Relaxed structures: Sc2SiSe

In Sc2SiSe, every Sc atom was replaced by Y or Lu. Each began in the structure of Sc2SiSe, and the atoms and the lattice relaxed within its symmetry.

Sc2SiSe (P4/mmm), relaxed in r2SCAN (our DFT code):
{"group": "P4/mmm", "cell": {"a": 3.872, "c": 5.447}, "sites": [["Sc", "1a", 0, 0, 0], ["Sc", "1d", 0.5, 0.5, 0.5], ["Se", "1c", 0.5, 0.5, 0], ["Si", "1b", 0, 0, 0.5]]}

Sc2SiSe (P4/mmm), relaxed in PBEsol (our DFT code):
{"group": "P4/mmm", "cell": {"a": 3.819, "c": 5.384}, "sites": [["Sc", "1a", 0, 0, 0], ["Sc", "1d", 0.5, 0.5, 0.5], ["Se", "1c", 0.5, 0.5, 0], ["Si", "1b", 0, 0, 0.5]]}

Sc2SiSe (P4/mmm), relaxed in LDA (GPAW):
{"group": "P4/mmm", "cell": {"a": 3.779, "c": 5.329}, "sites": [["Sc", "1a", 0, 0, 0], ["Sc", "1d", 0.5, 0.5, 0.5], ["Se", "1c", 0.5, 0.5, 0], ["Si", "1b", 0, 0, 0.5]]}

Sc2SiSe (P4/mmm), relaxed in MS-B86bl (VASP):
{"group": "P4/mmm", "cell": {"a": 3.897, "c": 5.476}, "sites": [["Sc", "1a", 0, 0, 0], ["Sc", "1d", 0.5, 0.5, 0.5], ["Se", "1c", 0.5, 0.5, 0], ["Si", "1b", 0, 0, 0.5]]}

Y2SiSe (P4/mmm), relaxed in LDA (GPAW):
{"group": "P4/mmm", "cell": {"a": 4.012, "c": 5.663}, "sites": [["Se", "1c", 0.5, 0.5, 0], ["Si", "1b", 0, 0, 0.5], ["Y", "1a", 0, 0, 0], ["Y", "1d", 0.5, 0.5, 0.5]]}

Y2SiSe (P4/mmm), relaxed in MS-B86bl (VASP):
{"group": "P4/mmm", "cell": {"a": 4.124, "c": 5.806}, "sites": [["Se", "1c", 0.5, 0.5, 0], ["Si", "1b", 0, 0, 0.5], ["Y", "1a", 0, 0, 0], ["Y", "1d", 0.5, 0.5, 0.5]]}

Lu2SiSe (P4/mmm), relaxed in PBEsol (our DFT code):
{"group": "P4/mmm", "cell": {"a": 3.951, "c": 5.576}, "sites": [["Lu", "1a", 0, 0, 0], ["Lu", "1d", 0.5, 0.5, 0.5], ["Se", "1c", 0.5, 0.5, 0], ["Si", "1b", 0, 0, 0.5]]}

Lu2SiSe (P4/mmm), relaxed in LDA (GPAW):
{"group": "P4/mmm", "cell": {"a": 3.908, "c": 5.519}, "sites": [["Lu", "1a", 0, 0, 0], ["Lu", "1d", 0.5, 0.5, 0.5], ["Se", "1c", 0.5, 0.5, 0], ["Si", "1b", 0, 0, 0.5]]}

Lu2SiSe (P4/mmm), relaxed in MS-B86bl (VASP):
{"group": "P4/mmm", "cell": {"a": 4.004, "c": 5.633}, "sites": [["Lu", "1a", 0, 0, 0], ["Lu", "1d", 0.5, 0.5, 0.5], ["Se", "1c", 0.5, 0.5, 0], ["Si", "1b", 0, 0, 0.5]]}

Y2SiSe (P4/mmm), held on the lattice of Sc2SiSe, relaxed in r2SCAN (our DFT code):
{"group": "P4/mmm", "cell": {"a": 3.872, "c": 5.447}, "sites": [["Se", "1c", 0.5, 0.5, 0], ["Si", "1b", 0, 0, 0.5], ["Y", "1a", 0, 0, 0], ["Y", "1d", 0.5, 0.5, 0.5]]}

Y2SiSe (P4/mmm), held on the lattice of Sc2SiSe, relaxed in PBEsol (our DFT code):
{"group": "P4/mmm", "cell": {"a": 3.819, "c": 5.384}, "sites": [["Se", "1c", 0.5, 0.5, 0], ["Si", "1b", 0, 0, 0.5], ["Y", "1a", 0, 0, 0], ["Y", "1d", 0.5, 0.5, 0.5]]}

Y2SiSe (P4/mmm), held on the lattice of Sc2SiSe, relaxed in LDA (GPAW):
{"group": "P4/mmm", "cell": {"a": 3.779, "c": 5.329}, "sites": [["Se", "1c", 0.5, 0.5, 0], ["Si", "1b", 0, 0, 0.5], ["Y", "1a", 0, 0, 0], ["Y", "1d", 0.5, 0.5, 0.5]]}

Y2SiSe (P4/mmm), held on the lattice of Sc2SiSe, relaxed in MS-B86bl (VASP):
{"group": "P4/mmm", "cell": {"a": 3.897, "c": 5.476}, "sites": [["Se", "1c", 0.5, 0.5, 0], ["Si", "1b", 0, 0, 0.5], ["Y", "1a", 0, 0, 0], ["Y", "1d", 0.5, 0.5, 0.5]]}
